Relaxed structures: GaAl3Sb4

Hydrostatic pressure was applied to GaAl3Sb4. The atoms and the lattice relaxed at each pressure.

GaAl3Sb4 (Pmm2), unstable to distortion according to a learned potential, relaxed in PBEsol (VASP):
{"group": "Pmm2", "cell": {"a": 4.513, "b": 5.855, "c": 8.429}, "sites": [["Al", "1b", 0, 0.5, 0.3316], ["Al", "1c", 0.5, 0, 0.1685], ["Al", "1d", 0.5, 0.5, 0.8315], ["Ga", "1a", 0, 0, 0.6688], ["Sb", "1a", 0, 0, 0.3445], ["Sb", "1b", 0, 0.5, 0.6558], ["Sb", "1c", 0.5, 0, 0.8444], ["Sb", "1d", 0.5, 0.5, 0.1549]]}

GaAl3Sb4 (Pmm2), at 2 GPa, relaxed in PBEsol (VASP):
{"group": "Pmm2", "cell": {"a": 4.155, "b": 5.65, "c": 8.932}, "sites": [["Al", "1b", 0, 0.5, 0.3358], ["Al", "1c", 0.5, 0, 0.1651], ["Al", "1d", 0.5, 0.5, 0.8347], ["Ga", "1a", 0, 0, 0.6647], ["Sb", "1a", 0, 0, 0.3562], ["Sb", "1b", 0, 0.5, 0.6436], ["Sb", "1c", 0.5, 0, 0.856], ["Sb", "1d", 0.5, 0.5, 0.1439]]}

GaAl3Sb4 (Pmm2), at 2 GPa, relaxed in LDA (CP2K):
{"group": "Pmm2", "cell": {"a": 4.208, "b": 5.667, "c": 8.662}, "sites": [["Al", "1b", 0, 0.5, 0.3348], ["Al", "1c", 0.5, 0, 0.1663], ["Al", "1d", 0.5, 0.5, 0.8342], ["Ga", "1a", 0, 0, 0.6649], ["Sb", "1a", 0, 0, 0.3517], ["Sb", "1b", 0, 0.5, 0.6477], ["Sb", "1c", 0.5, 0, 0.8525], ["Sb", "1d", 0.5, 0.5, 0.1479]]}

GaAl3Sb4 (Pmm2), at 4 GPa, relaxed in PBEsol (VASP):
{"group": "Pmm2", "cell": {"a": 3.037, "b": 5.522, "c": 10.576}, "sites": [["Al", "1b", 0, 0.5, 0.366], ["Al", "1c", 0.5, 0, 0.1347], ["Al", "1d", 0.5, 0.5, 0.8643], ["Ga", "1a", 0, 0, 0.6349], ["Sb", "1a", 0, 0, 0.3659], ["Sb", "1b", 0, 0.5, 0.6311], ["Sb", "1c", 0.5, 0, 0.8716], ["Sb", "1d", 0.5, 0.5, 0.1315]]}

GaAl3Sb4 (Pmm2), at 4 GPa, relaxed in LDA (CP2K):
{"group": "Pmm2", "cell": {"a": 3.032, "b": 5.48, "c": 10.496}, "sites": [["Al", "1b", 0, 0.5, 0.366], ["Al", "1c", 0.5, 0, 0.1352], ["Al", "1d", 0.5, 0.5, 0.8635], ["Ga", "1a", 0, 0, 0.6348], ["Sb", "1a", 0, 0, 0.3653], ["Sb", "1b", 0, 0.5, 0.6311], ["Sb", "1c", 0.5, 0, 0.8728], ["Sb", "1d", 0.5, 0.5, 0.1312]]}

GaAl3Sb4 (Pmm2), at 8 GPa, relaxed in PBEsol (VASP):
{"group": "Pmm2", "cell": {"a": 2.979, "b": 5.437, "c": 10.45}, "sites": [["Al", "1b", 0, 0.5, 0.37], ["Al", "1c", 0.5, 0, 0.1305], ["Al", "1d", 0.5, 0.5, 0.8688], ["Ga", "1a", 0, 0, 0.6305], ["Sb", "1a", 0, 0, 0.364], ["Sb", "1b", 0, 0.5, 0.6333], ["Sb", "1c", 0.5, 0, 0.8686], ["Sb", "1d", 0.5, 0.5, 0.1342]]}

GaAl3Sb4 (Pmm2), at 8 GPa, relaxed in LDA (CP2K):
{"group": "Pmm2", "cell": {"a": 2.976, "b": 5.397, "c": 10.358}, "sites": [["Al", "1b", 0, 0.5, 0.3685], ["Al", "1c", 0.5, 0, 0.1328], ["Al", "1d", 0.5, 0.5, 0.8662], ["Ga", "1a", 0, 0, 0.6321], ["Sb", "1a", 0, 0, 0.3645], ["Sb", "1b", 0, 0.5, 0.6321], ["Sb", "1c", 0.5, 0, 0.8714], ["Sb", "1d", 0.5, 0.5, 0.1324]]}
